Computed properties of BiSeO (I4/mmm)

The starting structure is a calculated one from the Alexandria database (agm003611116).

How was it computed?
Structure relaxed by r2SCAN in our DFT code. Relaxed separately: the hybrid HSE06 (our DFT code), PBEsol (our DFT code) and the machine-learned potential MACE-MPA-0.

Computing times, on virtual CPUs of a shared AMD EPYC server
Method | k-points | One run
r2SCAN (our DFT code) | 6×6×6 | 31 s on 1 CPU
r2SCAN (VASP) | 6×6×6 | not given
PBEsol (our DFT code) | 6×6×6 | 17 s on 1 CPU
r2SCAN (our DFT code, second run) | 6×6×6 | 14 s on 1 CPU
rMGGAC (VASP) | 6×6×6 | not given
M06-SX (VASP) | 4×4×4 | not given
HSE06 (our DFT code) | 6×6×6 | 32 s on 4 CPUs
MACE-MPA-0 | n/a | under 1 s on 1 CPU
One run is the wall time to compute the 6-atom cell from scratch, at fixed geometry with those k-points, plus any analysis of its bands, orbitals and charges, which differs between methods.

Spin-orbit coupling is left out of the properties listed below, though the crystal holds Bi.

Where are the atoms?
The crystal is tetragonal (I4/mmm). Its primitive cell in extended XYZ format, in Å:
6
Lattice="0 -3.9945 0 -3.9945 0 0 1.9972 -1.9972 -7.7693" pbc="T T T"
O -1.997 -3.994 -3.885
O 0 -1.997 -3.885
Se -1.997 -1.997 -1.172
Se 0 -3.994 -6.597
Bi -1.997 -1.997 -5.137
Bi 0 -3.994 -2.633

Bi has 4 O at 2.36 Å.

What does the calculation predict?
Property | r2SCAN | HSE06 | PBEsol | MACE-MPA-0
Band gap (eV) | 0.64 | 1.04 | 0.28 | n/a
Formation energy (eV/atom) | −0.833 | −0.712 | −0.810 | −0.889
Volume per atom (Å³) | 20.66 | 20.49 | 20.25 | 21.18
Bulk modulus (GPa) | n/a | n/a | 77 | n/a
Harmonic-mean electron mass (m_e) | 0.278 | 0.277 | n/a | n/a
Shear modulus (GPa) | n/a | n/a | 19 | n/a
Highest TO phonon at Γ (cm⁻¹) | 398 | 406 | 389 | 372

In r2SCAN the gap is indirect; the valence edge is mainly Se p; the conduction edge is mainly Bi p.

What is known of its stability?
At 0 K, r2SCAN finds no imaginary vibration at the zone centre, though HSE06 finds almost no stiffness against one strain.